Relaxed structures: PtSe2

One point defect at a time was put into a sheet of PtSe2: Se vacancy; Pt vacancy; Se-on-Pt antisite. The perfect cell has 36 atoms. Its lattice was held, and the atoms relaxed.

A neutral Se-on-Pt antisite in a sheet of PtSe2, 36-atom cell, relaxed in PBE (GPAW):
36
Lattice="11.2362 6.4872 0 -11.2362 6.4872 0 0 0 15.6379" pbc="T T F"
Se 0 2.27 6.412
Se -9.27 5.352 6.412
Se 9.27 5.352 6.412
Se -3.745 2.162 6.507
Se 3.745 2.162 6.507
Se -5.624 5.406 6.507
Se -1.87 5.401 6.507
Se 1.87 5.401 6.507
Se 5.624 5.406 6.507
Se -3.742 8.655 6.507
Se 0 8.65 6.507
Se 3.742 8.655 6.507
Se 0 0 7.819
Pt -5.618 3.244 7.819
Pt -1.874 3.246 7.819
Pt 1.874 3.246 7.819
Pt 5.618 3.244 7.819
Pt -7.489 6.487 7.819
Pt -3.745 6.487 7.819
Pt 0 6.487 7.819
Pt 3.745 6.487 7.819
Pt 7.489 6.487 7.819
Pt -1.874 9.729 7.819
Pt 1.874 9.729 7.819
Se -7.491 4.325 9.131
Se -3.742 4.32 9.131
Se 0 4.324 9.131
Se 3.742 4.32 9.131
Se 7.491 4.325 9.131
Se -5.624 7.568 9.131
Se -1.87 7.573 9.131
Se 1.87 7.573 9.131
Se 5.624 7.568 9.131
Se -1.966 1.135 9.226
Se 1.966 1.135 9.226
Se 0 10.704 9.226
